Relaxed structures: MnFe2PdNi2

The outermost plane of Mn on both faces of a (110) film of MnFe2PdNi2 was replaced by V, Co or Pt. The film has 24 atoms in its cell. They relaxed, at the in-plane lattice that an earlier step gave it.

A (110) film of MnFe2PdNi2, about 7 Å thick (on the ordered crystal's own axes), spin-polarized, relaxed in PBEsol:
24
Lattice="10.494 0 0 0 3.6889 0 0 0 18.5333" pbc="T T F"
Mn 0 1.844 6.284
Pd 5.247 0 6.403
Ni 1.708 0 6.638
Ni 8.786 0 6.638
Fe 3.263 1.844 6.65
Fe 7.231 1.844 6.65
Mn 0 0 8.281
Pd 5.247 1.844 8.295
Fe 3.357 0 8.376
Fe 7.137 0 8.376
Ni 1.613 1.844 8.37
Ni 8.881 1.844 8.37
Ni 1.613 0 10.163
Pd 5.247 0 10.238
Ni 8.881 0 10.163
Fe 3.357 1.844 10.157
Fe 7.137 1.844 10.157
Mn 0 1.844 10.252
Fe 3.263 0 11.883
Fe 7.231 0 11.883
Ni 1.708 1.844 11.895
Ni 8.786 1.844 11.895
Pd 5.247 1.844 12.13
Mn 0 0 12.249

A (110) film of MnFe2PdNi2, about 7 Å thick (on the ordered crystal's own axes), spin-polarized, relaxed in r2SCAN:
24
Lattice="10.494 0 0 0 3.6889 0 0 0 18.5333" pbc="T T F"
Mn 0 1.844 6.148
Pd 5.247 0 6.33
Ni 1.736 0 6.549
Ni 8.758 0 6.549
Fe 3.221 1.844 6.518
Fe 7.273 1.844 6.518
Mn 0 0 8.242
Ni 1.607 1.844 8.322
Pd 5.247 1.844 8.261
Ni 8.887 1.844 8.322
Fe 3.338 0 8.365
Fe 7.156 0 8.365
Ni 1.607 0 10.211
Ni 8.887 0 10.211
Fe 3.338 1.844 10.169
Fe 7.156 1.844 10.169
Pd 5.247 0 10.272
Mn 0 1.844 10.292
Fe 3.221 0 12.015
Fe 7.273 0 12.015
Ni 1.736 1.844 11.984
Ni 8.758 1.844 11.984
Pd 5.247 1.844 12.203
Mn 0 0 12.386

A (110) film of MnFe2PdNi2, about 7 Å thick (on the ordered crystal's own axes), with V for the outermost Mn, spin-polarized, relaxed in PBEsol (doubtful):
24
Lattice="10.494 0 0 0 3.6889 0 0 0 18.9653" pbc="T T F"
Pd 5.247 0 6.583
Fe 3.295 1.844 6.822
Fe 7.199 1.844 6.822
V 0 1.844 6.902
Ni 1.737 0 6.962
Ni 8.757 0 6.962
Mn 0 0 8.542
Pd 5.247 1.844 8.491
Fe 3.436 0 8.563
Fe 7.058 0 8.563
Ni 1.724 1.844 8.635
Ni 8.77 1.844 8.635
Ni 1.724 0 10.33
Ni 8.77 0 10.33
Mn 0 1.844 10.423
Fe 3.436 1.844 10.402
Fe 7.058 1.844 10.402
Pd 5.247 0 10.474
Ni 1.737 1.844 12.003
Ni 8.757 1.844 12.003
V 0 0 12.064
Fe 3.295 0 12.143
Fe 7.199 0 12.143
Pd 5.247 1.844 12.382

A (110) film of MnFe2PdNi2, about 7 Å thick (on the ordered crystal's own axes), with V for the outermost Mn, spin-polarized, relaxed in r2SCAN (doubtful):
24
Lattice="10.494 0 0 0 3.6889 0 0 0 18.9653" pbc="T T F"
V 0 1.844 6.379
Pd 5.247 0 6.538
Fe 3.235 1.844 6.731
Fe 7.259 1.844 6.731
Ni 1.732 0 6.753
Ni 8.762 0 6.753
Mn 0 0 8.461
Ni 1.606 1.844 8.533
Pd 5.247 1.844 8.475
Ni 8.888 1.844 8.533
Fe 3.343 0 8.573
Fe 7.151 0 8.573
Ni 1.606 0 10.433
Ni 8.888 0 10.433
Fe 3.343 1.844 10.392
Fe 7.151 1.844 10.392
Pd 5.247 0 10.49
Mn 0 1.844 10.505
Fe 3.235 0 12.234
Fe 7.259 0 12.234
Ni 1.732 1.844 12.212
Ni 8.762 1.844 12.212
Pd 5.247 1.844 12.428
V 0 0 12.587

A (110) film of MnFe2PdNi2, about 7 Å thick (on the ordered crystal's own axes), with Co for the outermost Mn, spin-polarized, relaxed in PBEsol:
24
Lattice="10.494 0 0 0 3.6889 0 0 0 18.9653" pbc="T T F"
Pd 5.247 0 6.591
Fe 3.28 1.844 6.828
Fe 7.214 1.844 6.828
Ni 1.682 0 6.924
Ni 8.812 0 6.924
Co 0 1.844 6.927
Pd 5.247 1.844 8.496
Mn 0 0 8.566
Fe 3.403 0 8.554
Fe 7.091 0 8.554
Ni 1.722 1.844 8.615
Ni 8.772 1.844 8.615
Ni 1.722 0 10.35
Ni 8.772 0 10.35
Mn 0 1.844 10.4
Fe 3.403 1.844 10.411
Fe 7.091 1.844 10.411
Pd 5.247 0 10.469
Co 0 0 12.038
Ni 1.682 1.844 12.041
Ni 8.812 1.844 12.041
Fe 3.28 0 12.137
Fe 7.214 0 12.137
Pd 5.247 1.844 12.374

A (110) film of MnFe2PdNi2, about 7 Å thick (on the ordered crystal's own axes), with Co for the outermost Mn, spin-polarized, relaxed in r2SCAN:
24
Lattice="10.494 0 0 0 3.6889 0 0 0 18.9653" pbc="T T F"
Pd 5.247 0 6.53
Co 0 1.844 6.703
Fe 3.257 1.844 6.741
Fe 7.237 1.844 6.741
Ni 1.682 0 6.783
Ni 8.812 0 6.783
Mn 0 0 8.505
Fe 3.366 0 8.532
Fe 7.128 0 8.532
Ni 1.68 1.844 8.549
Pd 5.247 1.844 8.48
Ni 8.814 1.844 8.549
Ni 1.68 0 10.416
Ni 8.814 0 10.416
Fe 3.366 1.844 10.433
Fe 7.128 1.844 10.433
Pd 5.247 0 10.485
Mn 0 1.844 10.46
Fe 3.257 0 12.224
Fe 7.237 0 12.224
Ni 1.682 1.844 12.182
Ni 8.812 1.844 12.182
Co 0 0 12.262
Pd 5.247 1.844 12.435

A (110) film of MnFe2PdNi2, about 7 Å thick (on the ordered crystal's own axes), with Pt for the outermost Mn, spin-polarized, relaxed in PBEsol:
24
Lattice="10.494 0 0 0 3.6889 0 0 0 18.9653" pbc="T T F"
Pd 5.247 0 6.585
Pt 0 1.844 6.713
Fe 3.304 1.844 6.818
Fe 7.19 1.844 6.818
Ni 1.8 0 6.862
Ni 8.694 0 6.862
Mn 0 0 8.494
Pd 5.247 1.844 8.495
Fe 3.404 0 8.576
Fe 7.09 0 8.576
Ni 1.725 1.844 8.622
Ni 8.769 1.844 8.622
Ni 1.725 0 10.343
Ni 8.769 0 10.343
Fe 3.404 1.844 10.39
Fe 7.09 1.844 10.39
Pd 5.247 0 10.47
Mn 0 1.844 10.471
Fe 3.304 0 12.147
Fe 7.19 0 12.147
Ni 1.8 1.844 12.104
Ni 8.694 1.844 12.104
Pt 0 0 12.252
Pd 5.247 1.844 12.38

A (110) film of MnFe2PdNi2, about 7 Å thick (on the ordered crystal's own axes), with Pt for the outermost Mn, spin-polarized, relaxed in r2SCAN:
24
Lattice="10.494 0 0 0 3.6889 0 0 0 18.9653" pbc="T T F"
Pd 5.247 0 6.514
Pt 0 1.844 6.61
Fe 3.292 1.844 6.712
Fe 7.202 1.844 6.712
Ni 1.78 0 6.759
Ni 8.714 0 6.759
Mn 0 0 8.477
Fe 3.388 0 8.536
Fe 7.106 0 8.536
Pd 5.247 1.844 8.472
Ni 1.735 1.844 8.57
Ni 8.759 1.844 8.57
Ni 1.735 0 10.396
Ni 8.759 0 10.396
Fe 3.388 1.844 10.43
Fe 7.106 1.844 10.43
Pd 5.247 0 10.494
Mn 0 1.844 10.488
Ni 1.78 1.844 12.206
Ni 8.714 1.844 12.206
Fe 3.292 0 12.253
Fe 7.202 0 12.253
Pt 0 0 12.356
Pd 5.247 1.844 12.451
